Relaxed structures: CaMg4Rh

In CaMg4Rh, one Mg atom in 16 (6-fold site) was replaced by Ag or Cd. All runs used one cell of 24 atoms, in which the atoms and the lattice relaxed.

CaMg4Rh (Pmma), relaxed in HSE06 (our DFT code):
{"group": "Pmma", "cell": {"a": 8.734, "b": 4.209, "c": 7.574}, "sites": [["Ca", "2e", 0.25, 0, 0.4086], ["Mg", "2a", 0, 0, 0], ["Mg", "2f", 0.25, 0.5, 0.0389], ["Mg", "4j", 0.072, 0.5, 0.6997], ["Rh", "2e", 0.25, 0, 0.8072]]}

CaMg4Rh (Pmma), relaxed in LDA (SIESTA):
{"group": "Pmma", "cell": {"a": 8.576, "b": 4.136, "c": 7.363}, "sites": [["Ca", "2f", 0.25, 0.5, 0.4088], ["Mg", "2b", 0, 0.5, 0], ["Mg", "2e", 0.25, 0, 0.0416], ["Mg", "4i", 0.0687, 0, 0.6965], ["Rh", "2f", 0.25, 0.5, 0.7994]]}

Ag substituting for Mg (6-fold site) in CaMg4Rh (Pmma), 1 in 16, relaxed in r2SCAN (our DFT code):
{"group": "C2/m", "cell": {"a": 15.103, "b": 8.311, "c": 8.676, "beta": 90.04}, "sites": [["Ag", "2a", 0, 0, 0], ["Ca", "4i", 0.2015, 0.5, 0.7504], ["Ca", "4i", 0.2059, 0, 0.75], ["Mg", "2b", 0, 0.5, 0], ["Mg", "2c", 0, 0, 0.5], ["Mg", "2d", 0, 0.5, 0.5], ["Mg", "8j", 0.0183, 0.24, 0.759], ["Mg", "8j", 0.1485, 0.2431, 0.0675], ["Mg", "8j", 0.1493, 0.2515, 0.432], ["Rh", "4i", 0.0977, 0.5, 0.2487], ["Rh", "4i", 0.105, 0, 0.2611]]}

Ag substituting for Mg (6-fold site) in CaMg4Rh (Pmma), 1 in 16, relaxed in PBEsol (our DFT code):
{"group": "C2/m", "cell": {"a": 14.981, "b": 8.257, "c": 8.65, "beta": 90.05}, "sites": [["Ag", "2a", 0, 0, 0], ["Ca", "4i", 0.2021, 0.5, 0.7504], ["Ca", "4i", 0.2063, 0, 0.7507], ["Mg", "2b", 0, 0.5, 0], ["Mg", "2c", 0, 0, 0.5], ["Mg", "2d", 0, 0.5, 0.5], ["Mg", "8j", 0.019, 0.24, 0.7591], ["Mg", "8j", 0.1494, 0.2429, 0.0665], ["Mg", "8j", 0.1506, 0.2516, 0.4328], ["Rh", "4i", 0.0984, 0.5, 0.2486], ["Rh", "4i", 0.1051, 0, 0.26]]}

Ag substituting for Mg (6-fold site) in CaMg4Rh (Pmma), 1 in 16, relaxed in HSE06 (our DFT code):
{"group": "C2/m", "cell": {"a": 15.163, "b": 8.304, "c": 8.732, "beta": 90.04}, "sites": [["Ag", "2a", 0, 0, 0], ["Ca", "4i", 0.2016, 0.5, 0.2499], ["Ca", "4i", 0.2062, 0, 0.2498], ["Mg", "2b", 0, 0.5, 0], ["Mg", "2c", 0, 0, 0.5], ["Mg", "2d", 0, 0.5, 0.5], ["Mg", "8j", 0.0183, 0.2402, 0.2415], ["Mg", "8j", 0.1487, 0.243, 0.9308], ["Mg", "8j", 0.1495, 0.2516, 0.5694], ["Rh", "4i", 0.0959, 0.5, 0.751], ["Rh", "4i", 0.1039, 0, 0.7376]]}

Ag substituting for Mg (6-fold site) in CaMg4Rh (Pmma), 1 in 16, relaxed in LDA (SIESTA):
{"group": "C2/m", "cell": {"a": 14.749, "b": 8.142, "c": 8.562, "beta": 90.0}, "sites": [["Ag", "2a", 0, 0, 0], ["Ca", "4i", 0.2022, 0.5, 0.7508], ["Ca", "4i", 0.206, 0, 0.7516], ["Mg", "2b", 0, 0.5, 0], ["Mg", "2c", 0, 0, 0.5], ["Mg", "2d", 0, 0.5, 0.5], ["Mg", "8j", 0.02, 0.2402, 0.7588], ["Mg", "8j", 0.1501, 0.2428, 0.0652], ["Mg", "8j", 0.1515, 0.2519, 0.4343], ["Rh", "4i", 0.0993, 0.5, 0.2484], ["Rh", "4i", 0.106, 0, 0.2601]]}

Cd substituting for Mg (6-fold site) in CaMg4Rh (Pmma), 1 in 16, relaxed in r2SCAN (our DFT code):
{"group": "C2/m", "cell": {"a": 15.125, "b": 8.386, "c": 8.682, "beta": 90.13}, "sites": [["Ca", "4i", 0.2034, 0.5, 0.2503], ["Ca", "4i", 0.2045, 0, 0.2505], ["Cd", "2a", 0, 0, 0], ["Mg", "2b", 0, 0.5, 0], ["Mg", "2c", 0, 0, 0.5], ["Mg", "2d", 0, 0.5, 0.5], ["Mg", "8j", 0.0184, 0.2473, 0.2468], ["Mg", "8j", 0.1495, 0.2505, 0.5689], ["Mg", "8j", 0.1498, 0.2484, 0.9305], ["Rh", "4i", 0.0987, 0.5, 0.7504], ["Rh", "4i", 0.102, 0, 0.7431]]}

Cd substituting for Mg (6-fold site) in CaMg4Rh (Pmma), 1 in 16, relaxed in PBEsol (our DFT code):
{"group": "C2/m", "cell": {"a": 15.007, "b": 8.329, "c": 8.659, "beta": 90.09}, "sites": [["Ca", "4i", 0.2039, 0.5, 0.2502], ["Ca", "4i", 0.2049, 0, 0.2501], ["Cd", "2a", 0, 0, 0], ["Mg", "2b", 0, 0.5, 0], ["Mg", "2c", 0, 0, 0.5], ["Mg", "2d", 0, 0.5, 0.5], ["Mg", "8j", 0.0191, 0.2471, 0.2466], ["Mg", "8j", 0.1508, 0.2482, 0.9315], ["Mg", "8j", 0.1508, 0.2506, 0.5682], ["Rh", "4i", 0.0993, 0.5, 0.7505], ["Rh", "4i", 0.1023, 0, 0.744]]}

Cd substituting for Mg (6-fold site) in CaMg4Rh (Pmma), 1 in 16, relaxed in HSE06 (our DFT code):
{"group": "C2/m", "cell": {"a": 15.196, "b": 8.374, "c": 8.733, "beta": 90.19}, "sites": [["Ca", "4i", 0.2038, 0.5, 0.2506], ["Ca", "4i", 0.2048, 0, 0.2508], ["Cd", "2a", 0, 0, 0], ["Mg", "2b", 0, 0.5, 0], ["Mg", "2c", 0, 0, 0.5], ["Mg", "2d", 0, 0.5, 0.5], ["Mg", "8j", 0.0185, 0.2476, 0.2472], ["Mg", "8j", 0.1496, 0.2504, 0.5703], ["Mg", "8j", 0.15, 0.2486, 0.929], ["Rh", "4i", 0.0968, 0.5, 0.7501], ["Rh", "4i", 0.1003, 0, 0.7426]]}

Cd substituting for Mg (6-fold site) in CaMg4Rh (Pmma), 1 in 16, relaxed in LDA (SIESTA):
{"group": "C2/m", "cell": {"a": 14.741, "b": 8.219, "c": 8.581, "beta": 90.14}, "sites": [["Ca", "4i", 0.2036, 0.5, 0.25], ["Ca", "4i", 0.2046, 0, 0.2493], ["Cd", "2a", 0, 0, 0], ["Mg", "2b", 0, 0.5, 0], ["Mg", "2c", 0, 0, 0.5], ["Mg", "2d", 0, 0.5, 0.5], ["Mg", "8j", 0.0203, 0.247, 0.2467], ["Mg", "8j", 0.1513, 0.2477, 0.9324], ["Mg", "8j", 0.1516, 0.2509, 0.5671], ["Rh", "4i", 0.1002, 0.5, 0.7507], ["Rh", "4i", 0.1033, 0, 0.7438]]}
